Orthorhombic CdSn2Se3 from first principles

CdSn2Se3 was derived from CaSn2Se3 (Immm) by replacing Ca by Cd.

Method
The geometry is from r2SCAN (VASP, 450 eV cutoff) under symmetry constraints. Values from PBEsol (VASP), the machine-learned potential PET-OMat-S and SCAN (VASP) follow a separate relaxation.

Computing times, on virtual CPUs of a shared Intel Xeon server
Method | k-points | One run
r2SCAN (VASP) | 8×8×8 | not given
r2SCAN (GPAW) | 8×8×8 | 5.2 min on 8 CPUs
PBEsol (VASP) | 8×8×8 | not given
SCAN (VASP) | 8×8×8 | not given
HSE06 (VASP) | 8×8×8 | not given
PET-OMat-S | n/a | under 1 s on 1 CPU
One run is the wall time to compute the 6-atom cell from scratch, at fixed geometry with those k-points, plus any analysis of its bands, orbitals and charges, which differs between methods. HSE06 (VASP) takes its exact exchange from every second k-point along each axis.

The density of states is a broadened average over interpolated bands, and can be 20% or more from the value at the Fermi level itself.

Structure
Orthorhombic, Immm (No. 71), with a = 4.177 Å, b = 5.985 Å, c = 12.467 Å
Cd 2a (0, 0, 0)
Se 2d (0, 1/2, 0), 4j (1/2, 0, 0.1554)
Sn 4i (0, 0, 0.3347)

Properties
Property | Method and value
Formation energy (eV/atom) | r2SCAN gives −0.476, PBEsol gives −0.442, PET-OMat-S gives −0.447, SCAN gives −0.418
Volume per atom (Å³) | r2SCAN gives 25.98, PBEsol gives 25.10, PET-OMat-S gives 26.55, SCAN gives 25.85
Density of states at E_F (states/eV per atom) | r2SCAN gives 0.05, PBEsol gives 0.11, SCAN gives 0.05

It has no band gap in r2SCAN, and the states at the Fermi level are mainly Se p and Sn s.

Stability
At 0 K, PET-OMat-S finds it unstable, with imaginary vibration at the zone centre (down to 41i cm⁻¹).